Relaxed structures: YRuCu

In YRuCu, one Y atom in 12 was replaced by Ca, Ti or Er. All runs used one cell of 36 atoms, in which the atoms and the lattice relaxed.

YRuCu (C2/m), relaxed in r2SCAN:
{"group": "C2/m", "cell": {"a": 9.294, "b": 5.148, "c": 5.081, "beta": 123.1}, "sites": [["Cu", "2b", 0, 0.5, 0], ["Cu", "2d", 0, 0.5, 0.5], ["Ru", "4e", 0.25, 0.25, 0], ["Y", "4i", 0.1226, 0, 0.3725]]}

YRuCu (C2/m), relaxed in PBEsol:
{"group": "C2/m", "cell": {"a": 9.188, "b": 5.124, "c": 5.044, "beta": 123.25}, "sites": [["Cu", "2b", 0, 0.5, 0], ["Cu", "2d", 0, 0.5, 0.5], ["Ru", "4e", 0.25, 0.25, 0], ["Y", "4i", 0.1227, 0, 0.3726]]}

YRuCu (started in C2/m), relaxed in HSE06:
{"group": "Imma", "cell": {"a": 5.05, "b": 5.102, "c": 7.957}, "sites": [["Cu", "4d", 0.25, 0.25, 0.75], ["Ru", "4a", 0, 0, 0], ["Y", "4e", 0, 0.25, 0.3726]]}

Ca substituting for Y in YRuCu (C2/m), 1 in 12, relaxed in r2SCAN:
36
Lattice="-2.5569 7.6886 -3.8904 2.5569 7.6886 3.8904 5.106 0 -7.7756" pbc="T T T"
Cu 3.823 6.397 -9.717
Y 2.58 8.97 -8.796
Ru 5.069 2.563 -7.786
Ru 5.106 7.673 -7.759
Ru 5.106 10.267 -7.759
Y 2.549 6.408 -6.782
Y 2.549 11.532 -6.782
Cu 3.829 3.846 -5.825
Cu 1.272 3.853 -5.822
Cu 6.38 3.854 -5.826
Cu 1.291 8.97 -5.842
Cu 3.831 8.97 -5.843
Cu 3.829 14.094 -5.825
Y -0.001 6.444 -4.863
Y 5.105 6.415 -4.888
Y 5.105 11.525 -4.888
Ru 2.553 0.005 -3.886
Ru 2.553 2.558 -3.886
Ru 2.554 5.125 -3.88
Ru 2.59 7.685 -3.895
Ru 7.626 7.689 -3.895
Ru 2.59 10.255 -3.895
Ru 2.554 12.815 -3.88
Y 0.003 3.842 -2.9
Ca 0 8.97 -2.898
Y 5.107 8.97 -2.882
Cu 1.261 1.281 -1.954
Cu 1.284 6.389 -1.935
Cu 3.829 6.398 -1.931
Cu 1.284 11.551 -1.935
Y 2.556 3.807 -0.973
Y 2.522 8.97 -1.02
Ru -0.001 5.116 -0.004
Ru -0.001 12.825 -0.004
Y 2.56 6.409 0.99
Cu 1.276 8.97 1.932

Ca substituting for Y in YRuCu (C2/m), 1 in 12, relaxed in PBEsol:
36
Lattice="-2.5375 7.6575 -3.8397 2.5375 7.6575 3.8397 5.0654 0 -7.673" pbc="T T T"
Cu 3.792 6.373 -9.59
Y 2.56 8.934 -8.679
Ru 5.03 2.553 -7.683
Ru 5.065 7.642 -7.657
Ru 5.065 10.225 -7.657
Y 2.529 6.383 -6.694
Y 2.529 11.484 -6.694
Cu 6.33 3.837 -5.75
Cu 1.279 8.934 -5.764
Cu 3.801 8.934 -5.764
Cu 1.262 3.838 -5.745
Cu 3.798 3.831 -5.749
Cu 3.798 14.037 -5.749
Y -0.002 6.416 -4.798
Y 5.065 6.387 -4.821
Y 5.065 11.48 -4.821
Ru 2.533 0.005 -3.835
Ru 2.533 2.547 -3.835
Ru 2.534 5.102 -3.828
Ru 2.568 7.653 -3.843
Ru 7.567 7.657 -3.843
Ru 2.568 10.215 -3.843
Ru 2.534 12.765 -3.828
Y 0.002 3.826 -2.864
Ca 0 8.934 -2.864
Y 5.067 8.934 -2.846
Cu 1.252 1.276 -1.928
Cu 1.274 6.365 -1.91
Cu 3.8 6.372 -1.906
Cu 1.274 11.502 -1.91
Y 2.536 3.794 -0.958
Y 2.502 8.934 -1.006
Ru -0.001 5.095 -0.004
Ru -0.001 12.772 -0.004
Y 2.539 6.384 0.976
Cu 1.266 8.934 1.908

Ca substituting for Y in YRuCu (C2/m), 1 in 12, relaxed in HSE06:
36
Lattice="-2.5464 7.6104 -3.9738 2.5464 7.6104 3.9738 5.0931 0 -7.9476" pbc="T T T"
Cu 3.815 6.332 -9.932
Y 2.573 8.879 -8.99
Ru 5.048 2.539 -7.959
Ru 5.093 7.59 -7.926
Ru 5.093 10.168 -7.926
Y 2.542 6.34 -6.932
Y 2.542 11.418 -6.932
Cu 3.818 3.807 -5.954
Cu 6.361 3.815 -5.958
Cu 1.289 8.879 -5.968
Cu 3.819 8.879 -5.976
Cu 3.818 13.95 -5.954
Cu 1.271 3.815 -5.947
Y 0.003 6.383 -4.971
Y 5.09 6.357 -5.005
Y 5.09 11.401 -5.005
Ru 2.545 0.002 -3.968
Ru 2.545 2.535 -3.968
Ru 2.549 5.076 -3.969
Ru 2.592 7.606 -3.982
Ru 7.594 7.608 -3.985
Ru 2.592 10.151 -3.982
Ru 2.549 12.682 -3.969
Y 0.006 3.804 -2.96
Ca 0.001 8.879 -2.949
Y 5.09 8.879 -2.944
Cu 1.258 1.268 -1.995
Cu 1.282 6.323 -1.977
Cu 3.818 6.332 -1.974
Cu 1.282 11.434 -1.977
Y 2.55 3.764 -0.997
Y 2.517 8.879 -1.042
Ru -0.001 5.063 -0.006
Ru -0.001 12.695 -0.006
Y 2.552 6.343 1.013
Cu 1.273 8.879 1.971

Ti substituting for Y in YRuCu (C2/m), 1 in 12, relaxed in r2SCAN:
36
Lattice="-2.5109 7.7214 -3.8855 2.5109 7.7214 3.8855 5.0201 0 -7.7699" pbc="T T T"
Y 2.57 9.008 -8.804
Y 2.508 6.457 -6.764
Y 2.508 11.559 -6.764
Cu 3.769 3.847 -5.841
Cu 1.231 9.008 -5.828
Cu 3.77 9.008 -5.787
Cu 6.272 9.008 -5.787
Cu 3.769 14.17 -5.841
Y 5.029 6.389 -4.859
Y 5.029 11.628 -4.859
Y -0.007 6.457 -4.829
Ru 2.509 2.559 -3.915
Ru 2.503 5.133 -3.887
Ru -2.403 7.741 -3.852
Ru 2.402 7.736 -3.858
Ru 2.402 10.281 -3.858
Ru 2.503 12.883 -3.887
Ti 0.003 9.008 -2.952
Y 0.002 3.843 -2.895
Y 5.017 9.008 -2.929
Cu 3.756 6.438 -1.962
Cu 1.228 6.461 -1.952
Cu 1.228 11.556 -1.952
Cu 3.756 11.578 -1.962
Cu 1.273 1.287 -1.945
Cu -1.222 6.472 -1.947
Cu -1.222 11.545 -1.947
Y 2.449 9.008 -1.039
Y 2.503 3.839 -0.944
Ru 0.108 2.554 0.033
Ru 0.007 5.146 0.01
Ru 0.001 7.74 -0.015
Ru 5.02 7.736 -0.03
Ru 0.001 10.276 -0.015
Ru 0.007 12.871 0.01
Y 2.513 6.452 0.991

Ti substituting for Y in YRuCu (C2/m), 1 in 12, relaxed in PBEsol:
36
Lattice="-2.496 7.6832 -3.8336 2.496 7.6832 3.8336 4.989 0 -7.6653" pbc="T T T"
Y 2.548 8.964 -8.677
Y 2.491 6.42 -6.678
Y 2.491 11.508 -6.678
Cu 3.746 3.829 -5.762
Cu 1.225 8.964 -5.753
Cu 3.746 14.098 -5.762
Cu 3.744 8.964 -5.713
Cu 6.237 8.964 -5.712
Y -0.007 6.428 -4.769
Y 4.997 6.366 -4.795
Y 4.997 11.561 -4.795
Ru 2.492 2.55 -3.861
Ru 2.487 5.114 -3.838
Ru -2.393 7.702 -3.801
Ru 2.391 7.698 -3.807
Ru 2.391 10.229 -3.807
Ru 2.487 12.813 -3.838
Y 0.003 3.829 -2.858
Ti 0.002 8.964 -2.9
Y 4.988 8.964 -2.883
Cu 1.264 1.281 -1.92
Cu -1.218 6.435 -1.918
Cu 1.223 6.426 -1.924
Cu 3.733 6.407 -1.935
Cu -1.218 11.492 -1.918
Cu 1.223 11.501 -1.924
Cu 3.733 11.521 -1.935
Y 2.44 8.964 -1.016
Y 2.489 3.816 -0.936
Ru 0.103 2.542 0.033
Ru 0.007 5.119 0.008
Ru 0.002 7.7 -0.015
Ru 4.988 7.695 -0.027
Ru 0.002 10.227 -0.015
Ru 0.007 12.809 0.008
Y 2.499 6.415 0.975

Ti substituting for Y in YRuCu (C2/m), 1 in 12, relaxed in HSE06:
36
Lattice="-2.4875 7.6626 -3.9766 2.4875 7.6626 3.9766 4.9763 0 -7.9541" pbc="T T T"
Y 2.577 8.94 -9.044
Ru 4.983 5.121 -7.927
Ru 4.976 7.683 -7.948
Ru 4.976 10.196 -7.948
Ru 4.983 12.759 -7.927
Y 2.485 6.428 -6.916
Y 2.485 11.452 -6.916
Cu 3.735 3.816 -5.983
Cu 1.217 8.94 -5.964
Cu 3.735 14.063 -5.983
Cu 3.739 8.94 -5.906
Cu 6.212 8.94 -5.907
Y 4.984 6.317 -4.965
Y 4.984 11.562 -4.965
Y -0.007 6.383 -4.931
Ru 2.489 2.526 -4.022
Ru 2.479 5.066 -3.965
Ru 2.358 7.664 -3.953
Ru 2.358 10.216 -3.953
Ru 2.479 12.813 -3.965
Ru -2.361 7.675 -3.946
Ti 0.017 8.94 -3.113
Y 0.001 3.791 -2.957
Y 4.97 8.94 -3.008
Cu 1.266 1.277 -1.989
Cu -1.204 6.422 -1.992
Cu 1.211 6.409 -1.997
Cu 3.723 6.388 -2.014
Cu -1.204 11.457 -1.992
Cu 1.211 11.47 -1.997
Cu 3.723 11.491 -2.014
Y 2.405 8.94 -1.092
Y 2.481 3.834 -0.954
Ru 0.127 2.542 0.031
Ru 4.977 7.691 -0.046
Y 2.488 6.426 1.02
